BaSc2ZrO6 (R32)

The starting structure is that of LaAlO3 (R-3c), with Al replaced by Sc and La replaced by equal parts of Ba and Zr in one ordered arrangement.

Method
The geometry is from PBE (Quantum ESPRESSO, 60 Ry cutoff) under symmetry constraints. Single-point runs followed with the hybrid HSEsol (our DFT code). Values from the machine-learned potential MACE-MPA-0 and r2SCAN (our DFT code) follow a separate relaxation.

Computing times, on virtual CPUs of a shared Intel Xeon (Granite Rapids) server
Method | k-points | One run
PBE (Quantum ESPRESSO) | 6×6×6 | not given
r2SCAN (our DFT code) | 6×6×6 | 42 s on 1 CPU
HSEsol (our DFT code) | 3×3×3 | 57 s on 1 CPU
MACE-MPA-0 | n/a | under 1 s on 1 CPU
One run is the wall time to compute the 10-atom cell from scratch, at fixed geometry with those k-points, plus any analysis of its bands, orbitals and charges, which differs between methods.

A machine-learned potential finds that this structure, once disturbed, distorts and gains at least 107 meV per atom.

Structure
The crystal is trigonal (R32). Its primitive cell in POSCAR format:
BaSc2ZrO6
1.0
2.8663 1.6549 4.7634
-2.8663 1.6549 4.7634
0 -3.3097 4.7634
O Sc Zr Ba
6 2 1 1
Direct
0.6501 0 0.3499
0 0.3499 0.6501
0.3499 0.6501 0
0.9462 0.5 0.0538
0.0538 0.9462 0.5
0.5 0.0538 0.9462
0.7544 0.7544 0.7544
0.2456 0.2456 0.2456
0 0 0
0.5 0.5 0.5

Ba has 3 O at 2.56 Å; Zr has 3 O at 2.01 Å; Sc has 6 O at 2.03 to 2.25 Å.

Stability
At 0 K, PBE+U+D3(BJ)-ATM in our DFT code finds it unstable, with imaginary vibration at the zone centre (down to 228i cm⁻¹).

Properties
Property | Method and value
Band gap (eV) | PBE gives 3.08, HSEsol gives 4.40, r2SCAN gives 3.63
Formation energy (eV/atom) | PBE gives −3.174, MACE-MPA-0 gives −3.286, r2SCAN gives −3.474
Volume per atom (Å³) | PBE gives 13.56, MACE-MPA-0 gives 13.57, r2SCAN gives 13.21
Harmonic-mean electron mass (m_e) | r2SCAN gives 0.735
Highest TO phonon at Γ (cm⁻¹) | MACE-MPA-0 gives 704

In PBE the gap is direct; the valence edge is mainly O p.